Crystal record: InAl2Sb2As (Imm2)

This crystal was built from GaAl2P2As (Imm2; itself made from AlP by substitution) by replacing Ga by In, then replacing P by Sb.

VASP relaxed the cell in PBEsol, with PBE PAW potentials (Al, As, In_d, Sb), a 520 eV cutoff, Gaussian smearing of 0.1 eV. That geometry also served for the hybrid HSE06@PBE (GPAW) and r2SCAN (GPAW). A copy was also relaxed with the machine-learned potential PET-OMAD-S.

Computing times, on virtual CPUs of a shared server
Method | k-points | One run
PBEsol (VASP) | 6×6×6 | not given
r2SCAN (GPAW) | 6×6×6 | 7.8 min on 8 CPUs
HSE06@PBE (GPAW) | 3×3×3 | 4.2 min on 2 CPUs
PET-OMAD-S | n/a | under 1 s on 1 CPU
One run is the wall time to compute the 6-atom cell from scratch, at fixed geometry with those k-points, plus any analysis of its bands, orbitals and charges, which differs between methods.

Orthorhombic, Imm2 (No. 44), with a = 4.325 Å, b = 4.352 Å, c = 18.353 Å
Al 2a (0, 0, 0.9968), 2a (0, 0, 0.3284)
Sb 2b (0, 1/2, 0.0798), 2b (0, 1/2, 0.4121)
In 2a (0, 0, 0.6750)
As 2b (1/2, 0, 0.2579)

In has 2 As at 2.66 and 2 Sb at 2.78 Å.

Band gap (eV): PBEsol gives 0.52, HSE06@PBE gives 1.19, r2SCAN gives 1.00
Formation energy (eV/atom): PBEsol gives −0.147, PET-OMAD-S gives −0.157
Volume per atom (Å³): PBEsol gives 28.78, PET-OMAD-S gives 28.66
Bulk modulus (GPa): PBEsol gives 54, PET-OMAD-S gives 51
Shear modulus (GPa): PBEsol gives 28, PET-OMAD-S gives 27
Highest TO phonon at Γ (cm⁻¹): PBEsol gives 335, PET-OMAD-S gives 332

In PBEsol the gap is direct; the valence edge is mainly Sb p; the conduction edge is mainly Sb s, Al s and As s.

At 0 K, PBEsol finds no imaginary vibration at the zone centre.